Computed properties of HfNbPd4 (Pmmm)

HfNbPd4 was built from TaNbPd4 (Pmmm) by replacing Ta by Hf.

Method
Our DFT code relaxed the cell in r2SCAN, with our DFT code's soft PAW datasets, plane waves to 500 eV, Gaussian smearing of 0.1 eV. A copy was also relaxed with PBEsol (our DFT code).

Computing times, on virtual CPUs of a shared AMD EPYC server
Method | k-points | One run
r2SCAN (our DFT code) | 13×10×5 | 89 s on 1 CPU
PBEsol (our DFT code) | 13×10×5 | 59 s on 1 CPU
TM (VASP) | 13×10×5 | not given
r2SCAN+SOC (our DFT code) | 13×10×5 | 1.7 min on 2 CPUs
HSE06 (our DFT code) | 11×8×4 | 86 s on 6 CPUs
One run is the wall time to compute the 6-atom cell from scratch, at fixed geometry with those k-points, plus any analysis of its bands, orbitals and charges, which differs between methods.

The cell's proportions changed by 36% as it relaxed. The relaxed crystal lies within 0.1 Å of the higher symmetry P4/mmm. In a test of crystals so near a higher symmetry, about one in twenty had stopped over 1 meV per atom short of its minimum. The plasma energy is the unscreened one, from the bands' slopes on the Fermi surface, which was sampled on a fine grid of its own, and not on the k-mesh. It is not the plasmon's energy, which is shifted by transitions between bands. Among metals that have been measured, Drude fits to optical data mostly come within 10% of such values for simple and noble metals. They are up to about 40% lower for transition metals and their compounds, and lower still for strongly correlated ones. The mean over directions is a root mean square. Spin-orbit coupling can matter with Hf: in tests on metals with 5d elements, it lowered the plasma energy by 5% typically and 17% at most. The product ρλ of resistivity and mean free path follows from the Fermi surface alone, which was sampled on a fine grid of its own, and not on the k-mesh. It assumes one mean free path λ for all electrons, and gives neither ρ nor λ by itself. The smaller it is, the less resistivity a thin film's or wire's surfaces add. As a guide to real films it is rough: among metals that have been measured, fits to resistivity against thickness match it for some, and are larger for most, at times tenfold. The mean over directions is a harmonic one. Spin-orbit coupling can matter with Hf: in tests on W and Pt, it raised ρλ by 10 to 25%.

Properties
Method | Formation energy (eV/atom) | Volume per atom (Å³) | Drude plasma energy (mean over directions), in eV | Resistivity times mean free path, ρλ (mean over directions), in 10⁻¹⁶ Ω m²
r2SCAN | −0.616 | 16.35 | 4.12 | 17.26
PBEsol | −0.604 | 16.03 | 4.03 | 17.19

It has no band gap in r2SCAN. It has none in HSE06 either. The machine-learned potential PET-OMAD-S has no result, as it relaxes the crystal to another structure.

Stability
At 0 K, PBEsol in the program VASP finds no imaginary vibration at the zone centre.

Structure
The crystal is orthorhombic, Pmmm (No. 47), with a = 3.372 Å, b = 3.395 Å, c = 8.570 Å. Its sites are Nb 1h (1/2, 1/2, 1/2); Pd 2q (0, 0, 0.341), 2t (1/2, 1/2, 0.166); Hf 1a (0, 0, 0).